Relaxed structures: Ta3W

Films of Ta3W with (0001) faces were cut to different thicknesses. Each has the bulk's composition, and bare surfaces. Indices refer to the conventional cell of the ordered crystal (R-3m). On the cubic axes of the simpler crystal in which Ta and W aren't told apart, (0001) is of the type {111}. The in-plane lattice was held at the bulk's, and all atoms relaxed.

The (0001) surface of Ta3W (R-3m), 3.8 Å film, relaxed in r2SCAN:
16
Lattice="9.2153 0 0 -4.6076 7.9807 0 0 0 15.8193" pbc="T T F"
Ta 0 2.371 6.712
Ta -2.554 6.795 6.712
Ta 2.554 6.795 6.712
W 4.608 2.66 6.782
Ta -2.291 3.998 7.559
Ta 2.291 3.998 7.559
Ta 0 7.966 7.559
W 0 5.32 7.83
W 0 0 7.989
Ta 2.291 1.323 8.261
Ta 6.924 1.323 8.261
Ta 4.608 5.335 8.261
W 4.608 2.66 9.037
Ta 0 2.949 9.107
Ta -2.053 6.506 9.107
Ta 2.053 6.506 9.107

The (0001) surface of Ta3W (R-3m), 3.8 Å film, relaxed in PBEsol:
16
Lattice="9.1549 0 0 -4.5775 7.9284 0 0 0 15.8193" pbc="T T F"
Ta 0 2.353 6.709
Ta -2.54 6.752 6.709
Ta 2.54 6.752 6.709
W 4.577 2.643 6.782
Ta -2.278 3.971 7.557
Ta 2.278 3.971 7.557
Ta 0 7.916 7.557
W 0 5.286 7.849
W 0 0 7.97
Ta 2.278 1.315 8.262
Ta 6.877 1.315 8.262
Ta 4.577 5.298 8.262
W 4.577 2.643 9.038
Ta 0 2.933 9.11
Ta -2.038 6.462 9.11
Ta 2.038 6.462 9.11

The (0001) surface of Ta3W (R-3m), 4.7 Å film, relaxed in r2SCAN:
20
Lattice="9.2153 0 0 -4.6076 7.9807 0 0 0 16.7591" pbc="T T F"
Ta 0 2.619 6.701
Ta -2.34 6.671 6.701
Ta 2.34 6.671 6.701
W 4.608 2.66 6.811
Ta -2.287 4 7.504
Ta 2.287 4 7.504
Ta 0 7.961 7.504
W 0 0 7.57
Ta 2.304 1.33 8.38
Ta 6.911 1.33 8.38
W 0 5.32 8.38
Ta 4.608 5.32 8.38
W 4.608 2.66 9.189
Ta 0 2.68 9.255
Ta -2.287 6.641 9.255
Ta 2.287 6.641 9.255
W 0 0 9.948
Ta 4.608 0.042 10.058
Ta 2.34 3.97 10.058
Ta 6.875 3.97 10.058

The (0001) surface of Ta3W (R-3m), 4.7 Å film, relaxed in PBEsol:
20
Lattice="9.1549 0 0 -4.5775 7.9284 0 0 0 16.7591" pbc="T T F"
Ta 0 2.607 6.707
Ta -2.32 6.625 6.707
Ta 2.32 6.625 6.707
W 4.577 2.643 6.813
Ta -2.272 3.974 7.499
Ta 2.272 3.974 7.499
Ta 0 7.909 7.499
W 0 0 7.567
Ta 2.289 1.321 8.38
Ta 6.866 1.321 8.38
W 0 5.286 8.38
Ta 4.577 5.286 8.38
W 4.577 2.643 9.192
Ta 0 2.662 9.26
Ta -2.272 6.597 9.26
Ta 2.272 6.597 9.26
W 0 0 9.946
Ta 4.577 0.036 10.052
Ta 2.32 3.946 10.052
Ta 6.835 3.946 10.052

The (0001) surface of Ta3W (R-3m), 5.6 Å film, relaxed in r2SCAN:
24
Lattice="9.2153 0 0 -4.6076 7.9807 0 0 0 17.6989" pbc="T T F"
Ta 0 2.619 6.748
Ta -2.339 6.671 6.748
Ta 2.339 6.671 6.748
W 4.608 2.66 6.94
Ta -2.274 4.007 7.493
Ta 2.274 4.007 7.493
Ta 0 7.946 7.493
W 0 0 7.592
Ta 2.311 1.334 8.238
Ta 6.904 1.334 8.238
Ta 4.608 5.312 8.238
W 0 5.32 8.293
W 4.608 2.66 9.406
Ta 0 2.668 9.461
Ta -2.297 6.647 9.461
Ta 2.297 6.647 9.461
W 0 0 10.107
Ta 4.608 0.034 10.206
Ta 2.334 3.973 10.206
Ta 6.882 3.973 10.206
W 0 5.32 10.759
Ta 2.269 1.31 10.951
Ta 6.947 1.31 10.951
Ta 4.608 5.361 10.951

The (0001) surface of Ta3W (R-3m), 5.6 Å film, relaxed in PBEsol:
24
Lattice="9.1549 0 0 -4.5775 7.9284 0 0 0 17.6989" pbc="T T F"
Ta 0 2.609 6.758
Ta -2.318 6.624 6.758
Ta 2.318 6.624 6.758
W 4.577 2.643 6.947
Ta -2.264 3.978 7.496
Ta 2.264 3.978 7.496
Ta 0 7.9 7.496
W 0 0 7.59
Ta 2.294 1.325 8.242
Ta 6.861 1.325 8.242
Ta 4.577 5.279 8.242
W 0 5.286 8.283
W 4.577 2.643 9.416
Ta 0 2.649 9.456
Ta -2.283 6.604 9.456
Ta 2.283 6.604 9.456
W 0 0 10.108
Ta 4.577 0.028 10.203
Ta 2.313 3.95 10.203
Ta 6.842 3.95 10.203
W 0 5.286 10.752
Ta 2.259 1.304 10.941
Ta 6.896 1.304 10.941
Ta 4.577 5.32 10.941
